Relaxed structures: Tl2HSI

In Tl2HSI, every I atom was replaced by Cl or Br. Each began in the structure of Tl2HSI, and the atoms and the lattice relaxed within its symmetry.

Tl2HSI (P4mm), relaxed in PBEsol (our DFT code):
{"group": "P4mm", "cell": {"a": 5.838, "c": 4.086}, "sites": [["H", "1a", 0, 0, 0.4357], ["I", "1b", 0.5, 0.5, 0.5468], ["S", "1a", 0, 0, 0.7689], ["Tl", "2c", 0, 0.5, 0.0167]]}

Tl2HSI (P4mm), relaxed in LDA (VASP):
{"group": "P4mm", "cell": {"a": 5.728, "c": 3.958}, "sites": [["H", "1a", 0, 0, 0.4145], ["I", "1b", 0.5, 0.5, 0.5554], ["S", "1a", 0, 0, 0.7592], ["Tl", "2c", 0, 0.5, 0.0279]]}

Tl2HSI (P4mm), relaxed in r2SCAN+SOC (our DFT code):
{"group": "P4mm", "cell": {"a": 5.932, "c": 4.235}, "sites": [["H", "1a", 0, 0, 0.4526], ["I", "1b", 0.5, 0.5, 0.5459], ["S", "1a", 0, 0, 0.7704], ["Tl", "2c", 0, 0.5, 0.008]]}

Tl2HSI (P4mm), relaxed in HSE06 (VASP):
{"group": "P4mm", "cell": {"a": 6.028, "c": 4.337}, "sites": [["H", "1a", 0, 0, 0.4801], ["I", "1b", 0.5, 0.5, 0.5305], ["S", "1a", 0, 0, 0.7889], ["Tl", "2c", 0, 0.5, 0.9927]]}

Tl2HSCl (P4mm), unstable to distortion according to a learned potential, relaxed in PBEsol (our DFT code):
{"group": "P4mm", "cell": {"a": 5.605, "c": 3.722}, "sites": [["Cl", "1b", 0.5, 0.5, 0.6444], ["H", "1a", 0, 0, 0.3362], ["S", "1a", 0, 0, 0.7024], ["Tl", "2c", 0, 0.5, 0.051]]}

Tl2HSCl (P4mm), unstable to distortion according to a learned potential, relaxed in LDA (VASP):
{"group": "P4mm", "cell": {"a": 5.502, "c": 3.606}, "sites": [["Cl", "1b", 0.5, 0.5, 0.6374], ["H", "1a", 0, 0, 0.3196], ["S", "1a", 0, 0, 0.6978], ["Tl", "2c", 0, 0.5, 0.0651]]}

Tl2HSCl (P4mm), unstable to distortion according to a learned potential, relaxed in r2SCAN+SOC (our DFT code):
{"group": "P4mm", "cell": {"a": 5.68, "c": 3.867}, "sites": [["Cl", "1b", 0.5, 0.5, 0.6506], ["H", "1a", 0, 0, 0.358], ["S", "1a", 0, 0, 0.7053], ["Tl", "2c", 0, 0.5, 0.0355]]}

Tl2HSCl (P4mm), unstable to distortion according to a learned potential, relaxed in HSE06 (VASP):
{"group": "P4mm", "cell": {"a": 5.771, "c": 4.01}, "sites": [["Cl", "1b", 0.5, 0.5, 0.6681], ["H", "1a", 0, 0, 0.3765], ["S", "1a", 0, 0, 0.7105], ["Tl", "2c", 0, 0.5, 0.0149]]}

Tl2HSBr (P4mm), unstable to distortion according to a learned potential, relaxed in PBEsol (our DFT code):
{"group": "P4mm", "cell": {"a": 5.697, "c": 3.813}, "sites": [["Br", "1b", 0.5, 0.5, 0.5943], ["H", "1a", 0, 0, 0.3712], ["S", "1a", 0, 0, 0.7287], ["Tl", "2c", 0, 0.5, 0.0453]]}

Tl2HSBr (P4mm), unstable to distortion according to a learned potential, relaxed in LDA (VASP):
{"group": "P4mm", "cell": {"a": 5.595, "c": 3.699}, "sites": [["Br", "1b", 0.5, 0.5, 0.5977], ["H", "1a", 0, 0, 0.3525], ["S", "1a", 0, 0, 0.7215], ["Tl", "2c", 0, 0.5, 0.0566]]}

Tl2HSBr (P4mm), unstable to distortion according to a learned potential, relaxed in r2SCAN+SOC (our DFT code):
{"group": "P4mm", "cell": {"a": 5.778, "c": 3.957}, "sites": [["Br", "1b", 0.5, 0.5, 0.5992], ["H", "1a", 0, 0, 0.391], ["S", "1a", 0, 0, 0.7308], ["Tl", "2c", 0, 0.5, 0.032]]}

Tl2HSBr (P4mm), unstable to distortion according to a learned potential, relaxed in HSE06 (VASP):
{"group": "P4mm", "cell": {"a": 5.864, "c": 4.063}, "sites": [["Br", "1b", 0.5, 0.5, 0.598], ["H", "1a", 0, 0, 0.4121], ["S", "1a", 0, 0, 0.7418], ["Tl", "2c", 0, 0.5, 0.0165]]}

Tl2HSBr (P4mm), held on the lattice of Tl2HSI, relaxed in r2SCAN (our DFT code):
{"group": "P4mm", "cell": {"a": 5.956, "c": 4.232}, "sites": [["Br", "1b", 0.5, 0.5, 0.6189], ["H", "1a", 0, 0, 0.4263], ["S", "1a", 0, 0, 0.7442], ["Tl", "2c", 0, 0.5, 0.9977]]}

Tl2HSBr (P4mm), held on the lattice of Tl2HSI, relaxed in PBEsol (our DFT code):
{"group": "P4mm", "cell": {"a": 5.838, "c": 4.087}, "sites": [["Br", "1b", 0.5, 0.5, 0.6162], ["H", "1a", 0, 0, 0.4126], ["S", "1a", 0, 0, 0.7457], ["Tl", "2c", 0, 0.5, 0.0052]]}

Tl2HSBr (P4mm), held on the lattice of Tl2HSI, relaxed in LDA (VASP):
{"group": "P4mm", "cell": {"a": 5.728, "c": 3.958}, "sites": [["Br", "1b", 0.5, 0.5, 0.611], ["H", "1a", 0, 0, 0.3949], ["S", "1a", 0, 0, 0.7396], ["Tl", "2c", 0, 0.5, 0.0197]]}

Tl2HSBr (P4mm), held on the lattice of Tl2HSI, relaxed in r2SCAN+SOC (our DFT code):
{"group": "P4mm", "cell": {"a": 5.932, "c": 4.235}, "sites": [["Br", "1b", 0.5, 0.5, 0.6246], ["H", "1a", 0, 0, 0.4266], ["S", "1a", 0, 0, 0.7443], ["Tl", "2c", 0, 0.5, 0.9947]]}

Tl2HSBr (P4mm), held on the lattice of Tl2HSI, relaxed in HSE06 (VASP):
{"group": "P4mm", "cell": {"a": 6.03, "c": 4.335}, "sites": [["Br", "1b", 0.5, 0.5, 0.6314], ["H", "1a", 0, 0, 0.4462], ["S", "1a", 0, 0, 0.7551], ["Tl", "2c", 0, 0.5, 0.9761]]}
